Relaxed structures: Y3TaPt12

One point defect at a time was put into Y3TaPt12: Y vacancy (site 1 of 2); Ta-on-Y antisite (site 2 of 2); Pt-on-Y antisite (site 2 of 2). The perfect cell has 32 atoms. Its lattice was held, and the atoms relaxed.

A neutral Y vacancy (site 1 of 2) in Y3TaPt12 (P4/mmm), 32-atom cell, relaxed in r2SCAN:
{"group": "I4/mmm", "cell": {"a": 5.739, "c": 32.593}, "sites": [["Pt", "4c", 0, 0.5, 0], ["Pt", "4d", 0, 0.5, 0.25], ["Pt", "8g", 0, 0.5, 0.1265], ["Pt", "16m", 0.2415, 0.2415, 0.0597], ["Pt", "16m", 0.249, 0.249, 0.3081], ["Ta", "4e", 0, 0, 0.2495], ["Y", "2b", 0, 0, 0.5], ["Y", "4e", 0, 0, 0.1246], ["Y", "4e", 0, 0, 0.3793]]}

A neutral Y vacancy (site 1 of 2) in Y3TaPt12 (P4/mmm), 32-atom cell, relaxed in PBEsol:
{"group": "I4/mmm", "cell": {"a": 5.699, "c": 32.345}, "sites": [["Pt", "4c", 0, 0.5, 0], ["Pt", "4d", 0, 0.5, 0.25], ["Pt", "8g", 0, 0.5, 0.1262], ["Pt", "16m", 0.2421, 0.2421, 0.0597], ["Pt", "16m", 0.2491, 0.2491, 0.3086], ["Ta", "4e", 0, 0, 0.2496], ["Y", "2b", 0, 0, 0.5], ["Y", "4e", 0, 0, 0.1244], ["Y", "4e", 0, 0, 0.3792]]}

A neutral Ta-on-Y antisite (site 2 of 2) in Y3TaPt12 (P4/mmm), 32-atom cell, relaxed in r2SCAN:
{"group": "I4mm", "cell": {"a": 5.739, "c": 32.593}, "sites": [["Pt", "4b", 0, 0.5, 0.1286], ["Pt", "4b", 0, 0.5, 0.2519], ["Pt", "4b", 0, 0.5, 0.3714], ["Pt", "4b", 0, 0.5, 0.498], ["Pt", "8c", 0.2439, 0.2439, 0.8098], ["Pt", "8c", 0.2442, 0.2442, 0.933], ["Pt", "8c", 0.2493, 0.2493, 0.1939], ["Pt", "8c", 0.2495, 0.2495, 0.5631], ["Ta", "2a", 0, 0, 0.2507], ["Ta", "2a", 0, 0, 0.7497], ["Ta", "2a", 0, 0, 0.8765], ["Y", "2a", 0, 0, 0.1254], ["Y", "2a", 0, 0, 0.3733], ["Y", "2a", 0, 0, 0.4997], ["Y", "2a", 0, 0, 0.6257], ["Y", "2a", 0, 0, 0.9999]]}

A neutral Ta-on-Y antisite (site 2 of 2) in Y3TaPt12 (P4/mmm), 32-atom cell, relaxed in PBEsol:
{"group": "I4mm", "cell": {"a": 5.699, "c": 32.345}, "sites": [["Pt", "4b", 0, 0.5, 0.1283], ["Pt", "4b", 0, 0.5, 0.2517], ["Pt", "4b", 0, 0.5, 0.3717], ["Pt", "4b", 0, 0.5, 0.4982], ["Pt", "8c", 0.2444, 0.2444, 0.8101], ["Pt", "8c", 0.2447, 0.2447, 0.9335], ["Pt", "8c", 0.2494, 0.2494, 0.1933], ["Pt", "8c", 0.2496, 0.2496, 0.563], ["Ta", "2a", 0, 0, 0.2506], ["Ta", "2a", 0, 0, 0.7497], ["Ta", "2a", 0, 0, 0.8764], ["Y", "2a", 0, 0, 0.1253], ["Y", "2a", 0, 0, 0.3736], ["Y", "2a", 0, 0, 0.4997], ["Y", "2a", 0, 0, 0.6255], ["Y", "2a", 0, 0, 0.9999]]}

A neutral Pt-on-Y antisite (site 2 of 2) in Y3TaPt12 (P4/mmm), 32-atom cell, relaxed in r2SCAN:
{"group": "I4mm", "cell": {"a": 5.739, "c": 32.593}, "sites": [["Pt", "2a", 0, 0, 0.8722], ["Pt", "4b", 0, 0.5, 0.1283], ["Pt", "4b", 0, 0.5, 0.2511], ["Pt", "4b", 0, 0.5, 0.3722], ["Pt", "4b", 0, 0.5, 0.4989], ["Pt", "8c", 0.2441, 0.2441, 0.9345], ["Pt", "8c", 0.2471, 0.2471, 0.8086], ["Pt", "8c", 0.2494, 0.2494, 0.5633], ["Pt", "8c", 0.2495, 0.2495, 0.1933], ["Ta", "2a", 0, 0, 0.2539], ["Ta", "2a", 0, 0, 0.7496], ["Y", "2a", 0, 0, 0.0001], ["Y", "2a", 0, 0, 0.1256], ["Y", "2a", 0, 0, 0.3745], ["Y", "2a", 0, 0, 0.4978], ["Y", "2a", 0, 0, 0.6263]]}

A neutral Pt-on-Y antisite (site 2 of 2) in Y3TaPt12 (P4/mmm), 32-atom cell, relaxed in PBEsol:
{"group": "I4mm", "cell": {"a": 5.699, "c": 32.345}, "sites": [["Pt", "2a", 0, 0, 0.8726], ["Pt", "4b", 0, 0.5, 0.128], ["Pt", "4b", 0, 0.5, 0.2511], ["Pt", "4b", 0, 0.5, 0.3725], ["Pt", "4b", 0, 0.5, 0.4989], ["Pt", "8c", 0.2447, 0.2447, 0.9347], ["Pt", "8c", 0.2471, 0.2471, 0.8091], ["Pt", "8c", 0.2496, 0.2496, 0.1928], ["Pt", "8c", 0.2496, 0.2496, 0.5631], ["Ta", "2a", 0, 0, 0.2535], ["Ta", "2a", 0, 0, 0.7497], ["Y", "2a", 0, 0, 0], ["Y", "2a", 0, 0, 0.1255], ["Y", "2a", 0, 0, 0.3746], ["Y", "2a", 0, 0, 0.4981], ["Y", "2a", 0, 0, 0.626]]}
